Crystal record: V5Ru4Ni (P4/mmm)

This crystal was modelled from V5Ru4Co (P4/mmm) by replacing Co by Ni.

How was it computed?
Structure relaxed by r2SCAN in the program VASP. Relaxed separately: PBEsol (VASP) and the machine-learned potential PET-OMat-S.

Computing times, on virtual CPUs of a shared Intel Xeon server
Method | k-points | One run
r2SCAN (VASP) | 11×11×2 | not given
PBEsol (VASP) | 11×11×2 | not given
LAK (VASP) | 11×11×2 | not given
PET-OMat-S | n/a | under 1 s on 1 CPU
PBEsol+DMFT (w2dynamics) | 12×12×2 | 22 min on 16 CPUs
One run is the wall time to compute the 10-atom cell from scratch, at fixed geometry with those k-points, plus any analysis of its bands, orbitals and charges, which differs between methods. DMFT's k-points and times are for primitive cells, which can have fewer atoms, and one run covers its bands and all the iterations of its loop.

A machine-learned potential finds that this structure, once disturbed, distorts and gains at least 11 meV per atom. The properties listed below are for a state with no moment on Ni. Optical values are for the mean permittivity over polarisations, from direct transitions, broadened by 0.1 eV or more, and lack excitons, local fields and phonons. They have a k-mesh of their own (16×16×4), which can leave them a few per cent off. Free electrons have Gaussian fillings of 0.2 eV here, and an assumed damping of 0.1 eV. In tests on known metals, the reflectance of orange or red light was typically 5 points off, but up to 30 in coloured ones such as copper and gold. In tests on known crystals, the index and extinction at 193 nm were typically 0.1 off, and at times 0.6. The density of states is a broadened average over interpolated bands, and can be 20% or more from the value at the Fermi level itself.

Where are the atoms?
The crystal is tetragonal (P4/mmm). Its primitive cell in extended XYZ format, in Å:
10
Lattice="3.0239 0 0 0 3.0239 0 0 0 14.284" pbc="T T T"
V 0 0 0
V 0 0 2.972
V 0 0 11.312
V 0 0 5.888
V 0 0 8.396
Ni 1.512 1.512 7.142
Ru 1.512 1.512 1.474
Ru 1.512 1.512 12.81
Ru 1.512 1.512 4.431
Ru 1.512 1.512 9.853

What does the calculation predict?
Property | Method and value
Formation energy (eV/atom) | r2SCAN gives −0.244, PBEsol gives −0.193, PET-OMat-S gives −0.188
Volume per atom (Å³) | r2SCAN gives 13.06, PBEsol gives 12.82, PET-OMat-S gives 13.29
Reflectance at 589 nm (%) | r2SCAN gives 63.5, PBEsol gives 65.9
Refractive index at 589 nm | r2SCAN gives 4.98, PBEsol gives 4.68
Extinction coefficient at 193 nm | r2SCAN gives 2.73, PBEsol gives 2.66
Bulk modulus (GPa) | PET-OMat-S gives 223
Density of states at E_F (states/eV per atom) | r2SCAN gives 1.33, PBEsol gives 1.38

It has no band gap in r2SCAN, and the states at the Fermi level are mainly V d. Dynamical mean-field theory (PBEsol+DMFT in w2dynamics; U = 8.5 eV and J = 0.93 eV on Ni d; U = 4.7 eV and J = 0.62 eV on Ru d; U = 4.9 eV and J = 0.64 eV on V d) describes the paramagnet at 600 K. Such results depend on U and J. The paramagnet is a Fermi liquid. It has a mass enhancement of 1.4 and no large unscreened d moment.

What is known of its stability?
At 0 K, PET-OMat-S finds it unstable, with imaginary vibration in a supercell of 40 atoms (down to 125i cm⁻¹).